Relaxed structures: SiH4

In SiH4, every H atom was replaced by Cl or Br. Each began in the structure of SiH4, and the atoms and the lattice relaxed within its symmetry.

SiCl4 (C2/c), relaxed in HSE06+D3 (VASP) (doubtful: two programs disagree under rev-vdW-DF2):
{"group": "C2/c", "cell": {"a": 11.653, "b": 5.579, "c": 10.895, "beta": 118.0}, "sites": [["Cl", "8f", 0.1127, 0.4252, 0.1991], ["Cl", "8f", 0.1137, 0.0086, 0.4135], ["Si", "4e", 0, 0.2169, 0.25]]}

SiCl4 (C2/c), relaxed in rev-vdW-DF2 (VASP) (doubtful: two programs disagree under rev-vdW-DF2):
{"group": "C2/c", "cell": {"a": 11.234, "b": 5.3, "c": 10.412, "beta": 117.55}, "sites": [["Cl", "8f", 0.118, 0.4971, 0.4222], ["Cl", "8f", 0.1187, 0.0556, 0.1966], ["Si", "4e", 0, 0.2764, 0.25]]}

SiCl4 (C2/c), relaxed in r2SCAN+D3(BJ) (VASP) (doubtful: two programs disagree under rev-vdW-DF2):
{"group": "C2/c", "cell": {"a": 11.229, "b": 5.323, "c": 10.467, "beta": 117.7}, "sites": [["Cl", "8f", 0.1172, 0.4977, 0.4202], ["Cl", "8f", 0.1179, 0.0614, 0.1976], ["Si", "4e", 0, 0.2796, 0.25]]}

SiBr4 (C2/c), relaxed in HSE06+D3 (VASP):
{"group": "C2/c", "cell": {"a": 12.391, "b": 5.951, "c": 11.606, "beta": 117.86}, "sites": [["Br", "8f", 0.1149, 0.4928, 0.417], ["Br", "8f", 0.116, 0.069, 0.1993], ["Si", "4e", 0, 0.2811, 0.25]]}

SiBr4 (C2/c), relaxed in rev-vdW-DF2 (VASP):
{"group": "C2/c", "cell": {"a": 11.944, "b": 5.636, "c": 11.078, "beta": 117.47}, "sites": [["Br", "8f", 0.1201, 0.4997, 0.9266], ["Br", "8f", 0.1223, 0.0495, 0.1961], ["Si", "4e", 0, 0.2753, 0.25]]}

SiBr4 (C2/c), relaxed in r2SCAN+D3(BJ) (VASP):
{"group": "C2/c", "cell": {"a": 11.963, "b": 5.669, "c": 11.139, "beta": 117.56}, "sites": [["Br", "8f", 0.1188, 0.499, 0.4241], ["Br", "8f", 0.1209, 0.0547, 0.1971], ["Si", "4e", 0, 0.2772, 0.25]]}

SiBr4 (C2/c), relaxed in LDA (SIESTA):
{"group": "C2/c", "cell": {"a": 11.386, "b": 5.213, "c": 10.331, "beta": 117.0}, "sites": [["Br", "8f", 0.1254, 0.0049, 0.938], ["Br", "8f", 0.128, 0.4762, 0.192], ["Si", "4e", 0, 0.2345, 0.25]]}
